Relaxed structures: Ba2AgZn4Ge3

One point defect at a time was put into Ba2AgZn4Ge3: Zn vacancy (site 1 of 3); Zn vacancy (site 2 of 3); Ag vacancy. The perfect cell has 40 atoms. Its lattice was held, and the atoms relaxed.

A neutral Zn vacancy (site 1 of 3) in Ba2AgZn4Ge3 (P-4m2), 40-atom cell, relaxed in r2SCAN:
{"group": "I-4m2", "cell": {"a": 9.076, "c": 21.167}, "sites": [["Ag", "8g", 0.2483, 0.2483, 0.5], ["Ba", "8i", 0, 0.2512, 0.8728], ["Ba", "8i", 0, 0.2561, 0.3689], ["Ge", "2a", 0, 0, 0], ["Ge", "2b", 0, 0, 0.5], ["Ge", "4f", 0, 0.5, 0.0003], ["Ge", "8i", 0, 0.2462, 0.1858], ["Ge", "8i", 0, 0.2491, 0.6861], ["Zn", "2d", 0, 0.5, 0.75], ["Zn", "4e", 0, 0, 0.2464], ["Zn", "8h", 0.245, 0.255, 0.25], ["Zn", "8i", 0, 0.2471, 0.5648], ["Zn", "8i", 0, 0.2476, 0.0636]]}

A neutral Zn vacancy (site 1 of 3) in Ba2AgZn4Ge3 (P-4m2), 40-atom cell, relaxed in PBEsol:
{"group": "I-4m2", "cell": {"a": 8.938, "c": 21.074}, "sites": [["Ag", "8g", 0.249, 0.249, 0.5], ["Ba", "8i", 0, 0.2509, 0.8726], ["Ba", "8i", 0, 0.2544, 0.3696], ["Ge", "2a", 0, 0, 0], ["Ge", "2b", 0, 0, 0.5], ["Ge", "4f", 0, 0.5, 0.0003], ["Ge", "8i", 0, 0.2491, 0.686], ["Ge", "8i", 0, 0.2493, 0.1865], ["Zn", "2d", 0, 0.5, 0.75], ["Zn", "4e", 0, 0, 0.2469], ["Zn", "8h", 0.2463, 0.2537, 0.25], ["Zn", "8i", 0, 0.2479, 0.5652], ["Zn", "8i", 0, 0.2482, 0.0648]]}

A neutral Zn vacancy (site 2 of 3) in Ba2AgZn4Ge3 (P-4m2), 40-atom cell, relaxed in r2SCAN:
{"group": "I-4m2", "cell": {"a": 9.076, "c": 21.167}, "sites": [["Ag", "2c", 0, 0.5, 0.25], ["Ag", "2d", 0, 0.5, 0.75], ["Ag", "4e", 0, 0, 0.2493], ["Ba", "8i", 0, 0.2468, 0.8806], ["Ba", "8i", 0, 0.2488, 0.3769], ["Ge", "8h", 0.2484, 0.2516, 0.75], ["Ge", "8i", 0, 0.251, 0.564], ["Ge", "8i", 0, 0.2556, 0.0648], ["Zn", "2b", 0, 0, 0.5], ["Zn", "4f", 0, 0.5, 0.0031], ["Zn", "8g", 0.2448, 0.2448, 0], ["Zn", "8i", 0, 0.2514, 0.1858], ["Zn", "8i", 0, 0.2517, 0.6858]]}

A neutral Zn vacancy (site 2 of 3) in Ba2AgZn4Ge3 (P-4m2), 40-atom cell, relaxed in PBEsol:
{"group": "I-4m2", "cell": {"a": 8.938, "c": 21.074}, "sites": [["Ag", "2a", 0, 0, 0], ["Ag", "2b", 0, 0, 0.5], ["Ag", "4f", 0, 0.5, 0.5004], ["Ba", "8i", 0, 0.251, 0.1272], ["Ba", "8i", 0, 0.2524, 0.63], ["Ge", "8g", 0.2485, 0.2485, 0.5], ["Ge", "8i", 0, 0.2472, 0.8141], ["Ge", "8i", 0, 0.2492, 0.314], ["Zn", "2c", 0, 0.5, 0.25], ["Zn", "4e", 0, 0, 0.2474], ["Zn", "8h", 0.2457, 0.2543, 0.75], ["Zn", "8i", 0, 0.2482, 0.4349], ["Zn", "8i", 0, 0.2492, 0.9349]]}

A neutral Ag vacancy in Ba2AgZn4Ge3 (P-4m2), 40-atom cell, relaxed in r2SCAN:
{"group": "I-4m2", "cell": {"a": 9.076, "c": 21.167}, "sites": [["Ag", "2b", 0, 0, 0.5], ["Ag", "4f", 0, 0.5, 0.0012], ["Ba", "8i", 0, 0.2478, 0.1256], ["Ba", "8i", 0, 0.2513, 0.6269], ["Ge", "8g", 0.2486, 0.2486, 0], ["Ge", "8i", 0, 0.2489, 0.8157], ["Ge", "8i", 0, 0.2503, 0.3154], ["Zn", "2c", 0, 0.5, 0.25], ["Zn", "2d", 0, 0.5, 0.75], ["Zn", "4e", 0, 0, 0.2498], ["Zn", "8h", 0.2497, 0.2503, 0.25], ["Zn", "8i", 0, 0.2448, 0.9409], ["Zn", "8i", 0, 0.2493, 0.4375]]}

A neutral Ag vacancy in Ba2AgZn4Ge3 (P-4m2), 40-atom cell, relaxed in PBEsol:
{"group": "I-4m2", "cell": {"a": 8.938, "c": 21.074}, "sites": [["Ag", "2b", 0, 0, 0.5], ["Ag", "4f", 0, 0.5, 0.0014], ["Ba", "8i", 0, 0.2484, 0.1255], ["Ba", "8i", 0, 0.2518, 0.6269], ["Ge", "8g", 0.2494, 0.2494, 0.5], ["Ge", "8i", 0, 0.2486, 0.8163], ["Ge", "8i", 0, 0.2503, 0.3153], ["Zn", "2c", 0, 0.5, 0.25], ["Zn", "2d", 0, 0.5, 0.75], ["Zn", "4e", 0, 0, 0.2497], ["Zn", "8h", 0.25, 0.25, 0.25], ["Zn", "8i", 0, 0.2432, 0.941], ["Zn", "8i", 0, 0.2483, 0.4361]]}
